Relaxed structures: Y6AgIn5

In Y6AgIn5, every Ag atom was replaced by Cd or Hg. Each began in the structure of Y6AgIn5, and the atoms and the lattice relaxed within its symmetry.

Y6CdIn5 (Cmmm), relaxed in PBEsol (Quantum ESPRESSO):
{"group": "Cmmm", "cell": {"a": 5.248, "b": 15.754, "c": 7.354}, "sites": [["Cd", "2b", 0, 0.5, 0], ["In", "2c", 0, 0.5, 0.5], ["In", "4i", 0, 0.1639, 0], ["In", "4j", 0, 0.1668, 0.5], ["Y", "4k", 0, 0, 0.2498], ["Y", "8n", 0, 0.3334, 0.2487]]}

Y6HgIn5 (Cmmm), relaxed in PBEsol (Quantum ESPRESSO):
{"group": "Cmmm", "cell": {"a": 5.248, "b": 15.741, "c": 7.363}, "sites": [["Hg", "2b", 0, 0.5, 0], ["In", "2c", 0, 0.5, 0.5], ["In", "4i", 0, 0.1661, 0], ["In", "4j", 0, 0.1672, 0.5], ["Y", "4k", 0, 0, 0.2473], ["Y", "8n", 0, 0.3347, 0.2487]]}
